Crystal record: Ru7Ir (P4/mmm)

Ru7Ir was derived from Fe7Ir (P4/mmm) by replacing Fe by Co, then replacing Co by Ru.

Our DFT code relaxed the cell in PBEsol, with our DFT code's soft PAW datasets, plane waves to 420 eV, Gaussian smearing of 0.1 eV. That geometry also served for the hybrid HSE06 (our DFT code). A copy was also relaxed with the machine-learned potential SevenNet-0.

Computing times, on virtual CPUs of a shared AMD EPYC server
Method | k-points | One run
PBEsol (our DFT code) | 10×10×7 | 65 s on 1 CPU
MGGAC (VASP) | 10×10×7 | not given
r2SCAN (VASP) | 10×10×7 | not given
HSE06 (our DFT code) | 8×8×6 | 2.6 min on 12 CPUs
SevenNet-0 | n/a | under 1 s on 1 CPU
PBEsol+DMFT (w2dynamics) | 10×10×8 | not given
One run is the wall time to compute the 8-atom cell from scratch, at fixed geometry with those k-points, plus any analysis of its bands, orbitals and charges, which differs between methods. DMFT's k-points and times are for primitive cells, which can have fewer atoms, and one run covers its bands and all the iterations of its loop.

A machine-learned potential finds that this structure, once disturbed, distorts and gains at least 474 meV per atom. HSE06 tends to make a metal's bands too wide and its moments too large, so a GGA is often nearer to measurement. The density of states is a broadened average over interpolated bands, and can be 20% or more from the value at the Fermi level itself. Bulk Ru7Ir was computed with parallel spins. At its relaxed geometry under PBEsol, one antiparallel start ends within 15 meV per magnetic atom, so the true order is left open.

Tetragonal, P4/mmm (No. 123), with a = 4.543 Å, c = 5.395 Å
Ru 1a (0, 0, 0), 1b (0, 0, 1/2), 1c (1/2, 1/2, 0), 4i (0, 1/2, 0.248)
Ir 1d (1/2, 1/2, 1/2)

Property | PBEsol | HSE06 | SevenNet-0
Formation energy (eV/atom) | 0.534 | n/a | 0.037
Spin moment per atom (μB) | 0.48 | 0.96 | n/a
Volume per atom (Å³) | 13.92 | n/a | 13.89
Density of states at E_F (states/eV per atom) | 1.49 | 0.70 | n/a
Highest phonon at Γ (cm⁻¹) | 196 | n/a | 172

It has no band gap in PBEsol, and the states at the Fermi level are mainly Ru d. It has none in HSE06 either. All-electron LDA in the program FLEUR disagrees on the density of states at E_F, giving 1.94 states/eV per atom. LDA in the program VASP disagrees on the density of states at E_F, giving 1.87 states/eV per atom. Dynamical mean-field theory (PBEsol+DMFT in w2dynamics; U = 4.7 eV and J = 0.62 eV on Ru d) describes the paramagnet at 600 K. Such results depend on U and J. The paramagnet is a metal whose quasiparticles are damped, so its mass enhancement is rough. It has a mass enhancement of 1.7 and no large unscreened d moment.

At 0 K, PBEsol finds it unstable against strain. In PBEsol it is unstable against its elements.